Relaxed structures: Mn4Al3

The outermost plane of Al on both faces of a (001) film of Mn4Al3 was replaced by Ga, Cd or In. The film has 7 atoms in its cell. They relaxed, at the in-plane lattice that an earlier step gave it.

A (001) film of Mn4Al3, about 10 Å thick ({100} on the underlying cubic axes), relaxed in PBEsol (our DFT code):
7
Lattice="2.8131 0 0 0 2.8131 0 0 0 21.4903" pbc="T T F"
Al 0 0 6.467
Mn 1.407 1.407 7.932
Mn 0 0 9.219
Al 1.407 1.407 10.745
Mn 0 0 12.271
Mn 1.407 1.407 13.558
Al 0 0 15.023

A (001) film of Mn4Al3, about 10 Å thick ({100} on the underlying cubic axes), relaxed in r2SCAN (VASP):
7
Lattice="2.8131 0 0 0 2.8131 0 0 0 21.4903" pbc="T T F"
Al 0 0 6.469
Mn 1.407 1.407 7.922
Mn 0 0 9.21
Al 1.407 1.407 10.745
Mn 0 0 12.28
Mn 1.407 1.407 13.568
Al 0 0 15.021

A (001) film of Mn4Al3, about 10 Å thick ({100} on the underlying cubic axes), with Ga for the outermost Al, spin-polarized, relaxed in PBEsol (our DFT code):
7
Lattice="2.8131 0 0 0 2.8131 0 0 0 21.5565" pbc="T T F"
Ga 0 0 6.431
Mn 1.407 1.407 7.972
Mn 0 0 9.243
Al 1.407 1.407 10.778
Mn 0 0 12.314
Mn 1.407 1.407 13.585
Ga 0 0 15.125

A (001) film of Mn4Al3, about 10 Å thick ({100} on the underlying cubic axes), with Cd for the outermost Al, spin-polarized, relaxed in PBEsol (our DFT code):
7
Lattice="2.8131 0 0 0 2.8131 0 0 0 21.5565" pbc="T T F"
Cd 0 0 6.079
Mn 1.407 1.407 8.029
Mn 0 0 9.234
Al 1.407 1.407 10.778
Mn 0 0 12.323
Mn 1.407 1.407 13.527
Cd 0 0 15.477

A (001) film of Mn4Al3, about 10 Å thick ({100} on the underlying cubic axes), with In for the outermost Al, spin-polarized, relaxed in PBEsol (our DFT code):
7
Lattice="2.8131 0 0 0 2.8131 0 0 0 21.5565" pbc="T T F"
In 0 0 6.019
Mn 1.407 1.407 8.016
Mn 0 0 9.229
Al 1.407 1.407 10.778
Mn 0 0 12.328
Mn 1.407 1.407 13.54
In 0 0 15.537
